Tetragonal VTaAl6 from first principles

This crystal was modelled from TiTaAl6 (P4/mmm) by replacing Ti by V.

r2SCAN: meta-GGA DFT (our DFT code), gave the structure
PBEsol: plane-wave DFT (our DFT code), relaxed for itself
PET-MAD-S 1.6: machine-learned potential, relaxed for itself
MS-PBEl: meta-GGA DFT (VASP), relaxed for itself

Computing times, on virtual CPUs of a shared AMD EPYC server
Method | k-points | One run
r2SCAN (our DFT code) | 9×9×4 | 25 s on 1 CPU
PBEsol (our DFT code) | 9×9×4 | 14 s on 1 CPU
MS2 (GPAW) | 9×9×4 | not given
MS-PBEl (VASP) | 9×9×4 | not given
HSE06 (our DFT code) | 7×7×3 | 33 s on 2 CPUs
HISS (our DFT code) | 7×7×3 | 37 s on 2 CPUs
PET-MAD-S 1.6 | n/a | under 1 s on 1 CPU
PBEsol+DMFT (w2dynamics) | 10×10×4 | not given
One run is the wall time to compute the 8-atom cell from scratch, at fixed geometry with those k-points, plus any analysis of its bands, orbitals and charges, which differs between methods. DMFT's k-points and times are for primitive cells, which can have fewer atoms, and one run covers its bands and all the iterations of its loop.

MS-PBEl is a meta-GGA “made simple”, meant for molecules on metals. The density of states is a broadened average over interpolated bands, and can be 20% or more from the value at the Fermi level itself. A review of the runs doubts the density of states, as the average over energy may be far from the value at the Fermi level itself, and can even change the other way.

data_VTaAl6
_symmetry_space_group_name_H-M 'P4/mmm'
_symmetry_Int_Tables_number 123
_cell_length_a 3.793
_cell_length_b 3.793
_cell_length_c 8.374
_cell_angle_alpha 90
_cell_angle_beta 90
_cell_angle_gamma 90
loop_
_atom_site_label
_atom_site_fract_x
_atom_site_fract_y
_atom_site_fract_z
Al1 0 0 0.5
Al2 0.5 0.5 0
Al3 0 0.5 0.2442
V1 0 0 0
Ta1 0.5 0.5 0.5

Property | r2SCAN | PBEsol | PET-MAD-S 1.6 | MS-PBEl
Formation energy (eV/atom) | −0.352 | −0.299 | −0.351 | −0.303
Volume per atom (Å³) | 15.06 | 15.02 | 15.02 | 15.28
Bulk modulus (GPa) | n/a | 133 | 130 | n/a
Density of states at E_F (states/eV per atom) | 0.15 | 0.19 | n/a | 0.16
Shear modulus (GPa) | n/a | 108 | 104 | n/a
Debye temperature from elasticity (K) | n/a | 591 | 582 | n/a
Highest phonon at Γ (cm⁻¹) | n/a | 375 | 384 | n/a

It has no band gap in r2SCAN, and the states at the Fermi level are mainly V d and Ta d. It has none in HSE06 or HISS either. Dynamical mean-field theory (PBEsol+DMFT in w2dynamics; U = 4.9 eV and J = 0.64 eV on V d) describes the paramagnet at 600 K. Such results depend on U and J. The paramagnet is a Fermi liquid. It has a mass enhancement of 1.1 and no large unscreened d moment.

At 0 K, r2SCAN finds no imaginary vibration in a supercell of 256 atoms.